Relaxed structures: Fe3Co4Ni5

Shear strain was applied to Fe3Co4Ni5 between [001] and [010]. The strain is the decrease of the right angle between them, in hundredths of a radian. Indices refer to the conventional cell of the ordered crystal (P2/m). On the cubic axes of the simpler crystal in which Co and Ni aren't told apart, [001] is of the type <210> and [010] is of the type <100>. Only the atoms relaxed in the strained cells.

Fe3Co4Ni5 (P2/m), +1.5% shear strain between [001] and [010], spin-polarized, relaxed in PBEsol (VASP):
{"group": "P-1", "cell": {"a": 3.466, "b": 4.934, "c": 7.771, "alpha": 72.37, "beta": 89.14, "gamma": 89.74}, "sites": [["Co", "1a", 0, 0, 0], ["Co", "1f", 0.5, 0, 0.5], ["Co", "2i", 0.4999, 0.3296, 0.8343], ["Fe", "1c", 0, 0.5, 0], ["Fe", "2i", 0, 0.1638, 0.6681], ["Ni", "1h", 0.5, 0.5, 0.5], ["Ni", "2i", 0, 0.3353, 0.3343], ["Ni", "2i", 0.4999, 0.8297, 0.8321]]}

Fe3Co4Ni5 (P2/m), +3% shear strain between [001] and [010], spin-polarized, relaxed in PBEsol (VASP):
{"group": "P-1", "cell": {"a": 3.466, "b": 4.934, "c": 7.772, "alpha": 72.37, "beta": 88.28, "gamma": 89.48}, "sites": [["Co", "1a", 0, 0, 0], ["Co", "1f", 0.5, 0, 0.5], ["Co", "2i", 0.4999, 0.3296, 0.8342], ["Fe", "1c", 0, 0.5, 0], ["Fe", "2i", 0.0001, 0.1638, 0.6681], ["Ni", "1h", 0.5, 0.5, 0.5], ["Ni", "2i", 0.0001, 0.3353, 0.3343], ["Ni", "2i", 0.4999, 0.8297, 0.8322]]}

Fe3Co4Ni5 (P2/m), +4.5% shear strain between [001] and [010], spin-polarized, relaxed in PBEsol (VASP):
{"group": "P-1", "cell": {"a": 3.467, "b": 4.934, "c": 7.773, "alpha": 72.37, "beta": 87.42, "gamma": 89.22}, "sites": [["Co", "1a", 0, 0, 0], ["Co", "1f", 0.5, 0, 0.5], ["Co", "2i", 0.4998, 0.3296, 0.8342], ["Fe", "1c", 0, 0.5, 0], ["Fe", "2i", 0.0001, 0.1638, 0.6681], ["Ni", "1h", 0.5, 0.5, 0.5], ["Ni", "2i", 0.0001, 0.3353, 0.3343], ["Ni", "2i", 0.4998, 0.8297, 0.8322]]}
